Relaxed structures: Ir3Ni2

Films of Ir3Ni2 with (100) faces were cut to different thicknesses. Each has the bulk's composition, and bare surfaces. Indices refer to the conventional cell of the ordered crystal (C2/m). On the cubic axes of the simpler crystal in which Ni and Ir aren't told apart, (100) is of the type {211}. The in-plane lattice was held at the bulk's, and all atoms relaxed.

The (100) surface of Ir3Ni2 (C2/m), 3.8 Å film, relaxed in PBEsol (VASP):
5
Lattice="6.3372 0 0 0 2.6713 0 0 0 15.9369" pbc="T T F"
Ir 0.115 0 6.612
Ni 4.37 1.336 7.208
Ir 2.241 0 7.968
Ni 0.113 1.336 8.729
Ir 4.367 0 9.325

The (100) surface of Ir3Ni2 (C2/m), 7.5 Å film, relaxed in PBEsol (VASP):
10
Lattice="6.3372 0 0 0 2.6713 0 0 0 19.6932" pbc="T T F"
Ir 0.084 0 6.635
Ni 4.386 1.336 7.303
Ir 2.257 0 7.907
Ni 0.144 1.336 8.774
Ir 4.448 0 9.512
Ir 2.276 1.336 10.181
Ni 0.243 0 10.919
Ir 4.467 1.336 11.786
Ni 2.338 0 12.391
Ir 0.303 1.336 13.058

The (100) surface of Ir3Ni2 (C2/m), 11.3 Å film, relaxed in PBEsol (VASP):
15
Lattice="6.3372 0 0 0 2.6713 0 0 0 23.4494" pbc="T T F"
Ir 0.089 0 6.632
Ni 4.381 1.336 7.255
Ir 2.245 0 7.935
Ni 0.165 1.336 8.79
Ir 4.461 0 9.455
Ir 2.29 1.336 10.219
Ni 0.264 0 10.989
Ir 4.483 1.336 11.725
Ni 2.364 0 12.461
Ir 0.338 1.336 13.23
Ir 4.504 0 13.995
Ni 2.463 1.336 14.659
Ir 0.383 0 15.514
Ni 4.585 1.336 16.194
Ir 2.54 0 16.818
